Relaxed structures: YScInN3

In YScInN3, every In atom was replaced by Al or Ga. Each began in the structure of YScInN3, and the atoms and the lattice relaxed within its symmetry.

YScAlN3 (P3m1), relaxed in PBEsol:
{"group": "P3m1", "cell": {"a": 3.181, "c": 15.389}, "sites": [["Al", "1a", 0, 0, 0.9963], ["Al", "1c", "2/3", "1/3", 0.6637], ["N", "1a", 0, 0, 0.2569], ["N", "1a", 0, 0, 0.7357], ["N", "1b", "1/3", "2/3", 0.0681], ["N", "1b", "1/3", "2/3", 0.5906], ["N", "1c", "2/3", "1/3", 0.4239], ["N", "1c", "2/3", "1/3", 0.9236], ["Sc", "1a", 0, 0, 0.508], ["Sc", "1b", "1/3", "2/3", 0.3408], ["Y", "1b", "1/3", "2/3", 0.83], ["Y", "1c", "2/3", "1/3", 0.1623]]}

YScGaN3 (P3m1), relaxed in PBEsol:
{"group": "P3m1", "cell": {"a": 3.233, "c": 15.355}, "sites": [["Ga", "1a", 0, 0, 0.9971], ["Ga", "1c", "2/3", "1/3", 0.6637], ["N", "1a", 0, 0, 0.2568], ["N", "1a", 0, 0, 0.7384], ["N", "1b", "1/3", "2/3", 0.0715], ["N", "1b", "1/3", "2/3", 0.5869], ["N", "1c", "2/3", "1/3", 0.4231], ["N", "1c", "2/3", "1/3", 0.9207], ["Sc", "1a", 0, 0, 0.5073], ["Sc", "1b", "1/3", "2/3", 0.3409], ["Y", "1b", "1/3", "2/3", 0.8304], ["Y", "1c", "2/3", "1/3", 0.1633]]}

YScGaN3 (P3m1), held on the lattice of YScInN3, relaxed in PBEsol:
{"group": "P3m1", "cell": {"a": 3.322, "c": 15.872}, "sites": [["Ga", "1a", 0, 0, 0.9978], ["Ga", "1c", "2/3", "1/3", 0.6645], ["N", "1a", 0, 0, 0.2557], ["N", "1a", 0, 0, 0.7394], ["N", "1b", "1/3", "2/3", 0.0724], ["N", "1b", "1/3", "2/3", 0.5857], ["N", "1c", "2/3", "1/3", 0.4221], ["N", "1c", "2/3", "1/3", 0.9195], ["Sc", "1a", 0, 0, 0.5071], ["Sc", "1b", "1/3", "2/3", 0.3407], ["Y", "1b", "1/3", "2/3", 0.8312], ["Y", "1c", "2/3", "1/3", 0.164]]}
